Relaxed structures: KH2N

One point defect at a time was put into KH2N: H vacancy; N interstitial; K interstitial. The perfect cell has 32 atoms. Its lattice was held, and the atoms relaxed.

KH2N (P21/m), relaxed in r2SCAN (VASP):
{"group": "P2_1/m", "cell": {"a": 4.541, "b": 3.748, "c": 6.156, "beta": 95.84}, "sites": [["H", "4f", 0.3055, 0.5396, 0.871], ["K", "2e", 0.2207, 0.75, 0.3086], ["N", "2e", 0.2743, 0.75, 0.7646]]}

A neutral H vacancy in KH2N (P21/m), 32-atom cell, spin-polarized, relaxed in r2SCAN (VASP):
31
Lattice="0 7.4956 0 5.1395 0 -6.1474 -3.9416 3.7478 -6.1061" pbc="T T T"
K 2.05 2.785 -10.372
K 2.046 6.537 -10.372
K -0.195 4.66 -8.078
K -0.213 8.406 -8.017
N 1.996 2.78 -7.571
N -2.528 6.51 -7.558
N 1.994 6.539 -7.571
N -2.53 10.305 -7.556
H 2.059 1.995 -6.914
H -2.48 3.605 -6.911
H 2.059 3.572 -6.923
H -2.489 5.712 -6.914
H 2.052 5.741 -6.928
H -2.416 7.287 -6.897
H 2.064 7.319 -6.908
H -2.419 9.525 -6.899
H -1.031 4.689 -5.505
H 3.681 1.7 -5.38
H 3.686 7.617 -5.377
H 3.663 3.867 -5.331
H 3.661 5.449 -5.334
H -0.851 7.613 -5.341
H -0.853 9.199 -5.34
N 3.766 0.912 -4.729
N 3.742 4.659 -4.685
N -0.799 8.406 -4.691
N -0.814 4.66 -4.496
K 1.392 2.787 -4.253
K 1.396 6.534 -4.251
K -0.826 8.405 -1.902
K -0.797 4.657 -1.784

A neutral H vacancy in KH2N (P21/m), 32-atom cell, spin-polarized, relaxed in PBE (VASP):
31
Lattice="0 7.6347 0 5.3081 0 -6.3671 -3.9818 3.8174 -6.2499" pbc="T T T"
K 2.171 2.841 -10.666
K 2.17 6.651 -10.664
K -0.126 4.742 -8.337
K -0.131 8.565 -8.278
N 2.117 2.833 -7.853
N 2.119 6.661 -7.852
N -2.504 6.629 -7.798
N -2.505 10.497 -7.797
H 2.189 2.049 -7.185
H 2.189 3.634 -7.207
H -2.45 3.668 -7.155
H -2.451 5.822 -7.156
H 2.185 5.857 -7.209
H 2.191 7.442 -7.181
H -2.382 7.405 -7.129
H -2.384 9.72 -7.128
H -0.981 4.756 -5.593
H 3.773 1.723 -5.5
H 3.759 3.951 -5.459
H 3.759 5.542 -5.46
H 3.775 7.769 -5.501
H -0.864 7.767 -5.421
H -0.866 9.359 -5.42
N 3.863 0.928 -4.848
N 3.845 4.747 -4.808
N -0.804 8.563 -4.766
N -0.819 4.746 -4.565
K 1.429 2.84 -4.358
K 1.43 6.652 -4.358
K -0.821 8.563 -1.966
K -0.777 4.746 -1.842

A neutral N interstitial in KH2N (P21/m), 32-atom cell, spin-polarized, relaxed in r2SCAN (VASP):
33
Lattice="0 7.4956 0 5.1395 0 -6.1474 -3.9416 3.7478 -6.1061" pbc="T T T"
K 2.095 2.842 -10.28
K 2.01 6.587 -10.322
K -0.512 8.37 -8.115
K -0.189 4.578 -7.948
N -2.421 6.503 -7.568
N 2.012 6.55 -7.556
N -2.583 10.351 -7.487
N 1.466 2.394 -7.315
N 2.589 3.158 -7.344
H 2.262 4.137 -7.306
H 1.796 8.911 -7.273
H -2.531 5.653 -7.008
H 1.201 6.759 -6.963
H -2.457 3.69 -6.906
H 2.667 6.224 -6.837
H -2.442 7.21 -6.823
H -2.468 9.622 -6.773
H 3.622 4.083 -5.418
H 3.75 1.745 -5.268
H -0.809 3.908 -5.284
H -0.898 5.481 -5.346
H 3.662 7.671 -5.289
H -0.761 9.189 -5.309
H 3.844 5.632 -5.231
H -0.907 7.624 -5.238
N -0.711 4.727 -4.675
N 3.83 4.767 -4.682
N 3.852 0.943 -4.636
N -0.832 8.436 -4.616
K 1.487 2.797 -4.403
K 1.443 6.634 -4.229
K -0.561 4.737 -1.931
K -0.87 0.986 -1.796

A neutral N interstitial in KH2N (P21/m), 32-atom cell, spin-polarized, relaxed in PBE (VASP):
33
Lattice="0 7.6347 0 5.3081 0 -6.3671 -3.9818 3.8174 -6.2499" pbc="T T T"
N -0.036 4.738 -10.975
K 2.208 2.89 -10.598
K 2.11 6.702 -10.579
K -0.488 8.608 -8.347
K -0.082 4.696 -8.173
N 2.214 6.627 -7.816
N -2.362 6.659 -7.848
N -2.574 10.547 -7.754
N 2.739 3.2 -7.641
H 2.427 4.191 -7.598
N 1.597 2.456 -7.541
H 1.917 9.102 -7.507
H -2.486 5.749 -7.383
H 1.41 6.977 -7.27
H -2.444 3.781 -7.216
H 2.81 6.278 -7.048
H -2.385 7.283 -7.024
H -2.481 9.855 -6.992
H 3.754 4.166 -5.567
H 3.855 1.732 -5.356
H -0.815 3.994 -5.388
H -0.923 5.574 -5.447
H 3.779 7.79 -5.398
H -0.792 9.369 -5.373
H 3.875 5.718 -5.268
H -0.946 7.794 -5.336
N -0.722 4.818 -4.774
N 3.926 4.812 -4.779
N -0.85 8.596 -4.693
K 1.556 2.86 -4.537
K 1.442 6.771 -4.355
K -0.528 4.794 -2.023
K -0.883 8.62 -1.862
